Relaxed structures: Ti3AlO

One point defect at a time was put into Ti3AlO: Al vacancy; Ti vacancy (15-fold site); Al-on-Ti antisite (15-fold site). The perfect cell has 30 atoms. Its lattice was held, and the atoms relaxed.

A neutral Al vacancy in Ti3AlO (Cmcm), 30-atom cell, relaxed in r2SCAN:
{"group": "Amm2", "cell": {"a": 8.493, "b": 9.062, "c": 10.679}, "sites": [["Al", "2b", 0.5, 0, 0.5857], ["Al", "4d", 0, 0.1671, 0.5803], ["Al", "4e", 0.5, 0.1634, 0.0854], ["O", "4c", 0.2444, 0, 0.3319], ["O", "8f", 0.249, 0.1701, 0.832], ["Ti", "2a", 0, 0, 0.3711], ["Ti", "2b", 0.5, 0, 0.3041], ["Ti", "4c", 0.2169, 0, 0.7059], ["Ti", "4c", 0.2738, 0, 0.962], ["Ti", "4d", 0, 0.1705, 0.867], ["Ti", "4e", 0.5, 0.1664, 0.8001], ["Ti", "8f", 0.2167, 0.1663, 0.2021], ["Ti", "8f", 0.279, 0.1682, 0.4641]]}

A neutral Al vacancy in Ti3AlO (Cmcm), 30-atom cell, relaxed in PBEsol:
{"group": "Amm2", "cell": {"a": 8.444, "b": 9.027, "c": 10.598}, "sites": [["Al", "2b", 0.5, 0, 0.5858], ["Al", "4d", 0, 0.1685, 0.5804], ["Al", "4e", 0.5, 0.1629, 0.0847], ["O", "4c", 0.245, 0, 0.3323], ["O", "8f", 0.2489, 0.1696, 0.8321], ["Ti", "2a", 0, 0, 0.3697], ["Ti", "2b", 0.5, 0, 0.3059], ["Ti", "4c", 0.2173, 0, 0.7065], ["Ti", "4c", 0.2695, 0, 0.9611], ["Ti", "4d", 0, 0.1703, 0.8645], ["Ti", "4e", 0.5, 0.1659, 0.8022], ["Ti", "8f", 0.2177, 0.1664, 0.2037], ["Ti", "8f", 0.2789, 0.168, 0.4627]]}

A neutral Ti vacancy (15-fold site) in Ti3AlO (Cmcm), 30-atom cell, relaxed in r2SCAN:
{"group": "Amm2", "cell": {"a": 8.493, "b": 9.062, "c": 10.679}, "sites": [["Al", "2a", 0, 0, 0.0805], ["Al", "2b", 0.5, 0, 0.5859], ["Al", "4d", 0, 0.16, 0.5797], ["Al", "4e", 0.5, 0.1724, 0.0851], ["O", "4c", 0.2604, 0, 0.3315], ["O", "8f", 0.2465, 0.169, 0.8343], ["Ti", "2b", 0.5, 0, 0.2933], ["Ti", "4c", 0.225, 0, 0.7062], ["Ti", "4c", 0.2829, 0, 0.9651], ["Ti", "4d", 0, 0.1578, 0.8681], ["Ti", "4e", 0.5, 0.1679, 0.802], ["Ti", "8f", 0.2158, 0.1638, 0.2038], ["Ti", "8f", 0.2788, 0.1631, 0.4619]]}

A neutral Ti vacancy (15-fold site) in Ti3AlO (Cmcm), 30-atom cell, relaxed in PBEsol:
{"group": "Amm2", "cell": {"a": 8.444, "b": 9.027, "c": 10.598}, "sites": [["Al", "2a", 0, 0, 0.0803], ["Al", "2b", 0.5, 0, 0.5852], ["Al", "4d", 0, 0.1592, 0.5799], ["Al", "4e", 0.5, 0.1728, 0.085], ["O", "4c", 0.2588, 0, 0.3312], ["O", "8f", 0.2471, 0.1683, 0.8344], ["Ti", "2b", 0.5, 0, 0.2943], ["Ti", "4c", 0.2253, 0, 0.7073], ["Ti", "4c", 0.2827, 0, 0.9639], ["Ti", "4d", 0, 0.1593, 0.8666], ["Ti", "4e", 0.5, 0.1681, 0.8037], ["Ti", "8f", 0.2155, 0.1642, 0.2054], ["Ti", "8f", 0.2786, 0.163, 0.4602]]}

A neutral Al-on-Ti antisite (15-fold site) in Ti3AlO (Cmcm), 30-atom cell, relaxed in r2SCAN:
{"group": "Amm2", "cell": {"a": 8.493, "b": 9.062, "c": 10.679}, "sites": [["Al", "2a", 0, 0, 0.0772], ["Al", "2a", 0, 0, 0.3599], ["Al", "2b", 0.5, 0, 0.5873], ["Al", "4d", 0, 0.1564, 0.5821], ["Al", "4e", 0.5, 0.1713, 0.0849], ["O", "4c", 0.2627, 0, 0.3308], ["O", "8f", 0.2491, 0.1686, 0.8346], ["Ti", "2b", 0.5, 0, 0.2913], ["Ti", "4c", 0.2231, 0, 0.7082], ["Ti", "4c", 0.2825, 0, 0.9646], ["Ti", "4d", 0, 0.1769, 0.8723], ["Ti", "4e", 0.5, 0.1672, 0.8011], ["Ti", "8f", 0.2167, 0.1673, 0.2006], ["Ti", "8f", 0.2793, 0.1642, 0.4639]]}

A neutral Al-on-Ti antisite (15-fold site) in Ti3AlO (Cmcm), 30-atom cell, relaxed in PBEsol:
{"group": "Amm2", "cell": {"a": 8.444, "b": 9.027, "c": 10.598}, "sites": [["Al", "2a", 0, 0, 0.0781], ["Al", "2a", 0, 0, 0.3597], ["Al", "2b", 0.5, 0, 0.5868], ["Al", "4d", 0, 0.1579, 0.5834], ["Al", "4e", 0.5, 0.1716, 0.0842], ["O", "4c", 0.2627, 0, 0.3305], ["O", "8f", 0.2492, 0.1682, 0.8346], ["Ti", "2b", 0.5, 0, 0.2922], ["Ti", "4c", 0.2231, 0, 0.7091], ["Ti", "4c", 0.2814, 0, 0.9633], ["Ti", "4d", 0, 0.176, 0.8702], ["Ti", "4e", 0.5, 0.1674, 0.803], ["Ti", "8f", 0.2181, 0.1674, 0.2024], ["Ti", "8f", 0.2787, 0.1642, 0.462]]}
